Relaxed structures: Zr2Co2Au

One point defect at a time was put into Zr2Co2Au: Co vacancy; Zr vacancy; Co-on-Zr antisite. The perfect cell has 30 atoms. Its lattice was held, and the atoms relaxed.

Zr2Co2Au (P4/mbm), relaxed in PBEsol (our DFT code):
{"group": "P4/mbm", "cell": {"a": 6.887, "c": 3.293}, "sites": [["Au", "2b", 0, 0, 0.5], ["Co", "4h", 0.1301, 0.3699, 0.5], ["Zr", "4g", 0.1697, 0.6697, 0]]}

Zr2Co2Au (P4/mbm), relaxed in SG4 (VASP):
{"group": "P4/mbm", "cell": {"a": 6.883, "c": 3.298}, "sites": [["Au", "2b", 0, 0, 0.5], ["Co", "4h", 0.1299, 0.3701, 0.5], ["Zr", "4g", 0.1699, 0.6699, 0]]}

A neutral Co vacancy in Zr2Co2Au (P4/mbm), 30-atom cell, relaxed in PBEsol (our DFT code):
{"group": "Amm2", "cell": {"a": 9.88, "b": 9.739, "c": 9.739}, "sites": [["Au", "4d", 0, 0.2493, 0.7506], ["Au", "8f", 0.332, 0.2495, 0.2502], ["Co", "2a", 0, 0, 0.117], ["Co", "4c", 0.3361, 0, 0.1304], ["Co", "4c", 0.3375, 0, 0.8708], ["Co", "4d", 0, 0.132, 0.5024], ["Co", "8f", 0.3254, 0.1292, 0.5016], ["Zr", "2b", 0.5, 0, 0.3324], ["Zr", "2b", 0.5, 0, 0.6673], ["Zr", "4c", 0.1651, 0, 0.3289], ["Zr", "4c", 0.1674, 0, 0.6729], ["Zr", "4e", 0.5, 0.1735, 0.0006], ["Zr", "8f", 0.168, 0.1675, 0.9982]]}

A neutral Co vacancy in Zr2Co2Au (P4/mbm), 30-atom cell, relaxed in SG4 (VASP):
{"group": "Amm2", "cell": {"a": 9.895, "b": 9.735, "c": 9.735}, "sites": [["Au", "4d", 0, 0.25, 0.7504], ["Au", "8f", 0.3319, 0.2495, 0.2502], ["Co", "2a", 0, 0, 0.1172], ["Co", "4c", 0.3359, 0, 0.13], ["Co", "4c", 0.338, 0, 0.871], ["Co", "4d", 0, 0.1317, 0.5026], ["Co", "8f", 0.3255, 0.1289, 0.5017], ["Zr", "2b", 0.5, 0, 0.3321], ["Zr", "2b", 0.5, 0, 0.6674], ["Zr", "4c", 0.1651, 0, 0.3288], ["Zr", "4c", 0.167, 0, 0.6737], ["Zr", "4e", 0.5, 0.1738, 0.0006], ["Zr", "8f", 0.1678, 0.1677, 0.998]]}

A neutral Co vacancy in Zr2Co2Au (P4/mbm), 30-atom cell, relaxed in r2SCAN (our DFT code):
{"group": "Amm2", "cell": {"a": 9.751, "b": 9.908, "c": 9.908}, "sites": [["Au", "4d", 0, 0.2496, 0.7507], ["Au", "8f", 0.3321, 0.2495, 0.25], ["Co", "2a", 0, 0, 0.1185], ["Co", "4c", 0.3354, 0, 0.1317], ["Co", "4c", 0.3379, 0, 0.869], ["Co", "4d", 0, 0.133, 0.5027], ["Co", "8f", 0.3253, 0.13, 0.5014], ["Zr", "2b", 0.5, 0, 0.3336], ["Zr", "2b", 0.5, 0, 0.6663], ["Zr", "4c", 0.1654, 0, 0.3308], ["Zr", "4c", 0.1683, 0, 0.6716], ["Zr", "4e", 0.5, 0.1718, 0.0009], ["Zr", "8f", 0.1691, 0.1658, 0.9979]]}

A neutral Zr vacancy in Zr2Co2Au (P4/mbm), 30-atom cell, spin-polarized, relaxed in PBEsol (our DFT code):
{"group": "Amm2", "cell": {"a": 9.88, "b": 9.739, "c": 9.739}, "sites": [["Au", "4e", 0.5, 0.2481, 0.2485], ["Au", "8f", 0.1642, 0.2412, 0.2538], ["Co", "2b", 0.5, 0, 0.1286], ["Co", "2b", 0.5, 0, 0.877], ["Co", "4c", 0.1436, 0, 0.8384], ["Co", "4c", 0.1681, 0, 0.1148], ["Co", "4e", 0.5, 0.1292, 0.4997], ["Co", "8f", 0.1505, 0.1193, 0.5229], ["Zr", "2a", 0, 0, 0.324], ["Zr", "4c", 0.3295, 0, 0.3339], ["Zr", "4c", 0.3381, 0, 0.6763], ["Zr", "4d", 0, 0.1689, 0.993], ["Zr", "8f", 0.3284, 0.1725, 0.9962]]}

A neutral Zr vacancy in Zr2Co2Au (P4/mbm), 30-atom cell, spin-polarized, relaxed in r2SCAN (our DFT code) (doubtful):
{"group": "Amm2", "cell": {"a": 9.751, "b": 9.908, "c": 9.908}, "sites": [["Au", "4e", 0.5, 0.248, 0.2497], ["Au", "8f", 0.1649, 0.2453, 0.2525], ["Co", "2b", 0.5, 0, 0.12], ["Co", "2b", 0.5, 0, 0.8826], ["Co", "4c", 0.1439, 0, 0.8497], ["Co", "4c", 0.1663, 0, 0.1173], ["Co", "4e", 0.5, 0.1198, 0.4996], ["Co", "8f", 0.1553, 0.1152, 0.5165], ["Zr", "2a", 0, 0, 0.3184], ["Zr", "4c", 0.326, 0, 0.3272], ["Zr", "4c", 0.3373, 0, 0.6797], ["Zr", "4d", 0, 0.1711, 0.9993], ["Zr", "8f", 0.3275, 0.1739, 0.9971]]}

A neutral Co-on-Zr antisite in Zr2Co2Au (P4/mbm), 30-atom cell, spin-polarized, relaxed in PBEsol (our DFT code):
{"group": "Amm2", "cell": {"a": 9.88, "b": 9.739, "c": 9.739}, "sites": [["Au", "4e", 0.5, 0.2492, 0.2494], ["Au", "8f", 0.1653, 0.246, 0.2532], ["Co", "2a", 0, 0, 0.6594], ["Co", "2b", 0.5, 0, 0.1282], ["Co", "2b", 0.5, 0, 0.8714], ["Co", "4c", 0.1461, 0, 0.8544], ["Co", "4c", 0.1705, 0, 0.1219], ["Co", "4e", 0.5, 0.1285, 0.5015], ["Co", "8f", 0.1528, 0.1236, 0.511], ["Zr", "2a", 0, 0, 0.3237], ["Zr", "4c", 0.3302, 0, 0.3328], ["Zr", "4c", 0.3307, 0, 0.6741], ["Zr", "4d", 0, 0.1693, 0.0005], ["Zr", "8f", 0.3306, 0.1713, 0.9978]]}

A neutral Co-on-Zr antisite in Zr2Co2Au (P4/mbm), 30-atom cell, spin-polarized, relaxed in r2SCAN (our DFT code) (doubtful):
{"group": "Amm2", "cell": {"a": 9.751, "b": 9.908, "c": 9.908}, "sites": [["Au", "4e", 0.5, 0.2497, 0.2502], ["Au", "8f", 0.1654, 0.2457, 0.2531], ["Co", "2a", 0, 0, 0.6597], ["Co", "2b", 0.5, 0, 0.12], ["Co", "2b", 0.5, 0, 0.8816], ["Co", "4c", 0.1455, 0, 0.8552], ["Co", "4c", 0.1664, 0, 0.1189], ["Co", "4e", 0.5, 0.1193, 0.5], ["Co", "8f", 0.1569, 0.1185, 0.5114], ["Zr", "2a", 0, 0, 0.3205], ["Zr", "4c", 0.3272, 0, 0.3261], ["Zr", "4c", 0.3343, 0, 0.6789], ["Zr", "4d", 0, 0.1712, 0.0022], ["Zr", "8f", 0.329, 0.1739, 0.9993]]}
